Computed properties of Ir4Co6AgRh (Fmm2)

Ir4Co6AgRh was derived from Ir2Co3Ag (Pmm2; itself made from Ir by substitution) by replacing 50% of the Ag by Rh in an ordered pattern.

Method
We optimised the atoms and lattice with plane-wave PBEsol in VASP, keeping the symmetry. We then ran r2SCAN (VASP) on the result. For comparison we relaxed it with the machine-learned potential PET-OMat-S.

Computing times, on virtual CPUs of a shared AMD EPYC server
Method | k-points | One run
PBEsol (VASP) | 8×8×8 | not given
r2SCAN (VASP) | 8×8×8 | not given
PET-OMat-S | n/a | under 1 s on 1 CPU
PBEsol+DMFT (w2dynamics) | 8×8×8 | 25 min on 16 CPUs
One run is the wall time to compute the 12-atom cell from scratch, at fixed geometry with those k-points, plus any analysis of its bands, orbitals and charges, which differs between methods. DMFT's k-points and times are for primitive cells, which can have fewer atoms, and one run covers its bands and all the iterations of its loop.

The spins were started parallel, and another order may lie lower.

Structure
The crystal is orthorhombic (Fmm2). Its primitive cell in POSCAR format:
Ir4Co6AgRh
1.0
-2.6408 3.6336 0
-2.6408 -3.6336 0
2.6408 0 7.8179
Co Rh Ag Ir
6 1 1 4
Direct
0.0042 0.0042 0.0083
0.5011 0.5011 0.0021
0.0789 0.5789 0.1577
0.5789 0.0789 0.1577
0.2513 0.7513 0.5025
0.7513 0.2513 0.5025
0.1635 0.1635 0.3271
0.6633 0.6633 0.3267
0.3307 0.3307 0.6614
0.835 0.835 0.67
0.421 0.921 0.842
0.921 0.421 0.842

Properties
Property | PBEsol | PET-OMat-S | r2SCAN
Formation energy (eV/atom) | 0.149 | 0.141 | n/a
Spin moment per atom (μB) | 0.79 | n/a | 1.04
Volume per atom (Å³) | 12.50 | 13.05 | n/a
Bulk modulus (GPa) | n/a | 169 | n/a

It has no band gap in PBEsol, and the states at the Fermi level are mainly Co d and Ir d. In Quantum ESPRESSO, PBEsol gives a spin moment per atom of 0.86 μB. Dynamical mean-field theory (PBEsol+DMFT in w2dynamics; U = 7.3 eV and J = 0.88 eV on Co d; U = 4.5 eV and J = 0.67 eV on Rh d) describes the paramagnet at 600 K. Such results depend on U and J. The paramagnet is a Fermi liquid. It has a mass enhancement of 2.0 and unscreened d moments of up to 1.0 μB.

Stability
At 0 K, PET-OMat-S finds no imaginary vibration in a supercell of 48 atoms. In PBEsol it is unstable against its elements.